Relaxed structures: ScInAl2N4

Biaxial strain was applied to ScInAl2N4 in the (100) plane. Positive strain is tensile. Indices refer to the conventional cell of the ordered crystal (C2/m). On the hexagonal axes of the simpler crystal in which Sc and In aren't told apart, (100) is of the type {0001}. The atoms and the rest of the lattice relaxed, so that the only stress is the imposed one.

ScInAl2N4 (C2/m), -0.8% biaxial strain in the (100) plane, relaxed in r2SCAN (VASP):
{"group": "C2/m", "cell": {"a": 10.241, "b": 3.039, "c": 5.218, "beta": 99.7}, "sites": [["Al", "4i", 0.25, 0, 0.2505], ["In", "2b", 0, 0.5, 0], ["N", "4i", 0.1374, 0.5, 0.3846], ["N", "4i", 0.1414, 0, 0.8782], ["Sc", "2c", 0, 0, 0.5]]}

ScInAl2N4 (C2/m), -0.8% biaxial strain in the (100) plane, relaxed in PBEsol (VASP):
{"group": "C2/m", "cell": {"a": 10.22, "b": 3.035, "c": 5.207, "beta": 99.62}, "sites": [["Al", "4i", 0.2497, 0, 0.2505], ["In", "2b", 0, 0.5, 0], ["N", "4i", 0.1368, 0.5, 0.3852], ["N", "4i", 0.1413, 0, 0.8777], ["Sc", "2c", 0, 0, 0.5]]}

ScInAl2N4 (C2/m), +0.8% biaxial strain in the (100) plane, relaxed in r2SCAN (VASP):
{"group": "C2/m", "cell": {"a": 10.192, "b": 3.088, "c": 5.302, "beta": 99.93}, "sites": [["Al", "4i", 0.25, 0, 0.2504], ["In", "2b", 0, 0.5, 0], ["N", "4i", 0.1371, 0.5, 0.3849], ["N", "4i", 0.141, 0, 0.8783], ["Sc", "2c", 0, 0, 0.5]]}

ScInAl2N4 (C2/m), +0.8% biaxial strain in the (100) plane, relaxed in PBEsol (VASP):
{"group": "C2/m", "cell": {"a": 10.166, "b": 3.084, "c": 5.291, "beta": 99.86}, "sites": [["Al", "4i", 0.2497, 0, 0.2505], ["In", "2b", 0, 0.5, 0], ["N", "4i", 0.1365, 0.5, 0.3855], ["N", "4i", 0.141, 0, 0.8779], ["Sc", "2c", 0, 0, 0.5]]}

ScInAl2N4 (C2/m), +1.6% biaxial strain in the (100) plane, relaxed in r2SCAN (VASP):
{"group": "C2/m", "cell": {"a": 10.167, "b": 3.112, "c": 5.344, "beta": 100.05}, "sites": [["Al", "4i", 0.25, 0, 0.2504], ["In", "2b", 0, 0.5, 0], ["N", "4i", 0.1369, 0.5, 0.385], ["N", "4i", 0.1409, 0, 0.8784], ["Sc", "2c", 0, 0, 0.5]]}

ScInAl2N4 (C2/m), +1.6% biaxial strain in the (100) plane, relaxed in PBEsol (VASP):
{"group": "C2/m", "cell": {"a": 10.139, "b": 3.109, "c": 5.333, "beta": 99.99}, "sites": [["Al", "4i", 0.2496, 0, 0.2505], ["In", "2b", 0, 0.5, 0], ["N", "4i", 0.1363, 0.5, 0.3856], ["N", "4i", 0.1408, 0, 0.878], ["Sc", "2c", 0, 0, 0.5]]}

ScInAl2N4 (C2/m), +1.6% biaxial strain in the (100) plane, other dimensions held, relaxed in r2SCAN (VASP):
{"group": "C2/m", "cell": {"a": 10.221, "b": 3.112, "c": 5.344, "beta": 99.97}, "sites": [["Al", "4i", 0.25, 0, 0.2504], ["In", "2b", 0, 0.5, 0], ["N", "4i", 0.1369, 0.5, 0.3849], ["N", "4i", 0.1409, 0, 0.8784], ["Sc", "2c", 0, 0, 0.5]]}

ScInAl2N4 (C2/m), +1.6% biaxial strain in the (100) plane, other dimensions held, relaxed in PBEsol (VASP):
{"group": "C2/m", "cell": {"a": 10.197, "b": 3.109, "c": 5.333, "beta": 99.9}, "sites": [["Al", "4i", 0.2496, 0, 0.2504], ["In", "2b", 0, 0.5, 0], ["N", "4i", 0.1363, 0.5, 0.3856], ["N", "4i", 0.1408, 0, 0.8781], ["Sc", "2c", 0, 0, 0.5]]}
